Relaxed structures: TaRuNiSi3

In TaRuNiSi3, a fraction x of the Ta atoms was replaced by Mo. Every composition used one cell of 12 atoms with 2 of these sites, and the atoms and the lattice relaxed.

TaRuNiSi3 (Cm), relaxed in r2SCAN (VASP):
{"group": "Cm", "cell": {"a": 6.817, "b": 3.933, "c": 7.116, "beta": 108.61}, "sites": [["Ni", "2a", 0.4975, 0, 0.4923], ["Ru", "2a", 0.0008, 0, 0.0023], ["Si", "2a", 0.1233, 0.5, 0.8691], ["Si", "2a", 0.1248, 0, 0.3743], ["Si", "2a", 0.3792, 0, 0.1382], ["Ta", "2a", 0.3745, 0.5, 0.6238]]}

TaRuNiSi3 (Cm), relaxed in PBEsol (VASP):
{"group": "Cm", "cell": {"a": 6.8, "b": 3.923, "c": 7.092, "beta": 108.63}, "sites": [["Ni", "2a", 0.4977, 0, 0.4932], ["Ru", "2a", 0.0009, 0, 0.0025], ["Si", "2a", 0.123, 0.5, 0.8681], ["Si", "2a", 0.1251, 0, 0.3751], ["Si", "2a", 0.3789, 0, 0.1373], ["Ta", "2a", 0.3745, 0.5, 0.6238]]}

TaMoRu2Ni2Si6 (Cm), relaxed in PBEsol (VASP):
{"group": "Cm", "cell": {"a": 13.554, "b": 3.906, "c": 6.773, "beta": 99.51}, "sites": [["Mo", "2a", 0.1881, 0, 0.0615], ["Ni", "2a", 0.2504, 0.5, 0.2473], ["Ni", "2a", 0.2525, 0, 0.7531], ["Ru", "2a", 0.0012, 0, 0.0017], ["Ru", "2a", 0.4971, 0, 0.4986], ["Si", "2a", 0.0667, 0, 0.6903], ["Si", "2a", 0.0688, 0.5, 0.1891], ["Si", "2a", 0.3118, 0, 0.4342], ["Si", "2a", 0.3143, 0.5, 0.9403], ["Si", "2a", 0.431, 0.5, 0.3104], ["Si", "2a", 0.4312, 0, 0.8103], ["Ta", "2a", 0.1869, 0.5, 0.5632]]}

MoRuNiSi3 (R3m), relaxed in r2SCAN (VASP):
{"group": "R3m", "cell": {"a": 3.889, "c": 20.086}, "sites": [["Mo", "3a", 0, 0, 0.8753], ["Ni", "3a", 0, 0, 0.4997], ["Ru", "3a", 0, 0, 0.001], ["Si", "3a", 0, 0, 0.1236], ["Si", "3a", 0, 0, 0.3808], ["Si", "3a", 0, 0, 0.6194]]}

MoRuNiSi3 (started in R3m), relaxed in PBEsol (VASP):
{"group": "Cm", "cell": {"a": 6.716, "b": 3.88, "c": 7.04, "beta": 108.54}, "sites": [["Mo", "2a", 0.3753, 0.5, 0.6257], ["Ni", "2a", 0.4998, 0, 0.4994], ["Ru", "2a", 0.0011, 0, 0.0031], ["Si", "2a", 0.1192, 0.5, 0.8578], ["Si", "2a", 0.1241, 0, 0.3726], ["Si", "2a", 0.3805, 0, 0.1413]]}
